Relaxed structures: SrHgGeSe4

In SrHgGeSe4, one Se atom in 16 (site 1 of 3) was replaced by P or Cl. All runs used one cell of 28 atoms, in which the atoms and the lattice relaxed.

P substituting for Se (site 1 of 3) in SrHgGeSe4 (Ama2), 1 in 16, spin-polarized, relaxed in r2SCAN:
28
Lattice="0 0.0056 -6.7144 0 -10.8846 0.009 -10.8717 0 0" pbc="T T T"
Sr -10.864 -0.045 -6.672
Sr -5.444 -0.045 -6.672
Se -10.015 -7.966 -5.417
Se -6.293 -7.966 -5.417
Se -4.6 -2.967 -5.37
Se -0.836 -2.967 -5.37
Se -2.718 -10.219 -5.07
Se -8.154 -0.68 -5.139
Se -8.154 -4.407 -4.695
Se -2.718 -6.481 -4.646
Hg -8.154 -8.974 -3.684
Hg -2.718 -1.839 -3.739
Ge -8.154 -2.33 -3.497
Ge -2.718 -8.555 -3.438
Sr -10.847 -5.449 -3.36
Sr -5.46 -5.449 -3.36
Se -10.041 -2.449 -2.059
Se -6.266 -2.449 -2.059
Se -4.606 -8.413 -1.992
Se -0.83 -8.413 -1.992
Se -8.154 -6.038 -1.704
Se -2.718 -4.775 -1.726
P -8.154 -9.778 -1.418
Se -2.718 -1.035 -1.302
Hg -2.718 -7.263 -0.376
Hg -8.154 -3.544 -0.4
Ge -8.154 -7.821 -0.187
Ge -2.718 -3.106 -0.095

Cl substituting for Se (site 1 of 3) in SrHgGeSe4 (Ama2), 1 in 16, relaxed in r2SCAN:
28
Lattice="0 0.0688 -6.8409 0 -10.6799 0.1111 -10.8753 0 0" pbc="T T T"
Sr -10.836 0.046 -6.795
Sr -5.477 0.046 -6.795
Se -10.168 -7.583 -5.692
Se -6.145 -7.583 -5.692
Se -4.603 -2.851 -5.47
Se -0.834 -2.851 -5.47
Se -2.719 -10.02 -5.132
Se -8.157 -0.469 -4.889
Se -2.719 -6.331 -4.743
Se -8.157 -4.299 -4.695
Hg -2.719 -1.764 -3.781
Hg -8.157 -8.489 -3.709
Ge -2.719 -8.379 -3.477
Sr -5.402 -5.317 -3.409
Sr -0.035 -5.317 -3.409
Ge -8.157 -2.26 -3.405
Se -4.613 -8.255 -2.039
Se -0.825 -8.255 -2.039
Se -10.035 -2.479 -1.962
Se -6.278 -2.479 -1.962
Se -8.157 -6.175 -1.892
Se -2.719 -4.69 -1.71
Se -2.719 -0.981 -1.328
Cl -8.157 -9.747 -0.953
Hg -2.719 -7.168 -0.372
Hg -8.157 -3.684 -0.352
Ge -2.719 -3.028 -0.074
Ge -8.157 -7.544 0.003

Cl substituting for Se (site 1 of 3) in SrHgGeSe4 (Ama2), 1 in 16, relaxed in PBEsol:
28
Lattice="0 0.0602 -6.7321 0 -10.5109 0.0974 -10.7625 0 0" pbc="T T T"
Sr -10.713 0.031 -6.678
Sr -5.431 0.031 -6.678
Se -10.103 -7.487 -5.592
Se -6.041 -7.487 -5.592
Se -4.594 -2.812 -5.367
Se -0.787 -2.812 -5.367
Se -2.691 -9.851 -5.13
Se -8.072 -0.422 -4.805
Se -2.691 -6.185 -4.659
Se -8.072 -4.293 -4.62
Hg -8.072 -8.342 -3.711
Hg -2.691 -1.711 -3.741
Ge -2.691 -8.255 -3.411
Sr -5.341 -5.238 -3.345
Sr -0.041 -5.238 -3.345
Ge -8.072 -2.241 -3.329
Se -4.601 -8.119 -1.965
Se -0.78 -8.119 -1.965
Se -8.072 -6.113 -1.971
Se -9.971 -2.467 -1.894
Se -6.173 -2.467 -1.894
Se -2.691 -4.596 -1.751
Se -2.691 -0.902 -1.302
Cl -8.072 -9.631 -0.991
Hg -2.691 -7.013 -0.383
Hg -8.072 -3.69 -0.375
Ge -2.691 -2.965 -0.069
Ge -8.072 -7.432 -0.017
